Crystal record: Mg4Hg3O7 (R-3m)

Mg4Hg3O7 was derived from Mg4Zn3O7 (R-3m; itself made from MgO by substitution) by replacing Zn by Hg.

Structure relaxed by PBE in a DFT program. Relaxed separately: the machine-learned potential SevenNet-l3i5.

Computing times, on virtual CPUs of a shared Intel Xeon (Granite Rapids) server
Method | k-points | One run
PBE | 12×12×12 | 3.7 min on 2 CPUs
r2SCAN | 12×12×12 | 2.6 min on 2 CPUs
SevenNet-l3i5 | n/a | 1 s on 1 CPU
One run is the wall time to compute the 14-atom cell from scratch, at fixed geometry with those k-points, plus any analysis of its bands, orbitals and charges, which differs between methods.

A machine-learned potential finds that this structure, once disturbed, distorts and gains at least 54 meV per atom. The density of states is a broadened average over interpolated bands, and can be 20% or more from the value at the Fermi level itself. The orbitals' densities at the program's own Fermi level add up to more than the PBE density of states. Two such values in three are over 10% too low, and some by half.

Property | PBE | SevenNet-l3i5
Formation energy (eV/atom) | −1.510 | −1.531
Volume per atom (Å³) | 11.80 | 11.77
Density of states within 0.4 eV of E_F (states/eV per atom) | 0.06 | n/a

It has no band gap in PBE, and the states at the Fermi level are mainly O p.

At 0 K, SevenNet-l3i5 finds it unstable, with imaginary vibration at the zone centre (down to 77i cm⁻¹).

data_Mg4Hg3O7
_symmetry_space_group_name_H-M 'R-3m'
_symmetry_Int_Tables_number 166
_cell_length_a 3.155
_cell_length_b 3.155
_cell_length_c 57.487
_cell_angle_alpha 90
_cell_angle_beta 90
_cell_angle_gamma 120
loop_
_atom_site_label
_atom_site_fract_x
_atom_site_fract_y
_atom_site_fract_z
O1 0 0 0.3611
O2 0 0 0.0842
O3 0 0 0.2086
O4 0 0 0.5
Mg1 0 0 0.4368
Mg2 0 0 0.1456
Hg1 0 0 0.278
Hg2 0 0 0